Relaxed structures: Ca2TiGeN4

A uniaxial stress strained Ca2TiGeN4 along [100]. Positive strain is tensile. The atoms and the rest of the lattice relaxed, so that the only stress is the imposed one.

Ca2TiGeN4 (I-4), -1% uniaxial strain along [100], relaxed in PBEsol (Quantum ESPRESSO):
{"group": "C2", "cell": {"a": 7.308, "b": 7.529, "c": 5.323, "beta": 132.34}, "sites": [["Ca", "2a", 0, 0.4769, 0], ["Ca", "2b", 0, 0.2252, 0.5], ["Ge", "2a", 0, 0.0016, 0], ["N", "4c", 0.1756, 0.8881, 0.4215], ["N", "4c", 0.2459, 0.136, 0.0682], ["Ti", "2b", 0, 0.7482, 0.5]]}

Ca2TiGeN4 (I-4), -2% uniaxial strain along [100], relaxed in PBEsol (Quantum ESPRESSO):
{"group": "C2", "cell": {"a": 7.361, "b": 7.728, "c": 5.267, "beta": 133.11}, "sites": [["Ca", "2a", 0, 0.4871, 0], ["Ca", "2b", 0, 0.2355, 0.5], ["Ge", "2a", 0, 0.0011, 0], ["N", "4c", 0.1756, 0.8827, 0.4208], ["N", "4c", 0.2462, 0.1307, 0.07], ["Ti", "2b", 0, 0.7494, 0.5]]}

Ca2TiGeN4 (I-4), -3% uniaxial strain along [100], relaxed in PBEsol (Quantum ESPRESSO):
{"group": "C2", "cell": {"a": 7.372, "b": 7.903, "c": 5.212, "beta": 133.53}, "sites": [["Ca", "2a", 0, 0.4932, 0], ["Ca", "2b", 0, 0.2418, 0.5], ["Ge", "2a", 0, 0.0007, 0], ["N", "4c", 0.1756, 0.8795, 0.4206], ["N", "4c", 0.2462, 0.1278, 0.0709], ["Ti", "2b", 0, 0.7497, 0.5]]}

Ca2TiGeN4 (I-4), -3% uniaxial strain along [100], other dimensions held, relaxed in PBEsol (Quantum ESPRESSO):
{"group": "C2", "cell": {"a": 7.485, "b": 7.592, "c": 5.212, "beta": 134.13}, "sites": [["Ca", "2a", 0, 0.4996, 0], ["Ca", "2b", 0, 0.2489, 0.5], ["Ge", "2a", 0, 0.0004, 0], ["N", "4c", 0.1783, 0.8768, 0.4243], ["N", "4c", 0.2458, 0.124, 0.0681], ["Ti", "2b", 0, 0.7496, 0.5]]}
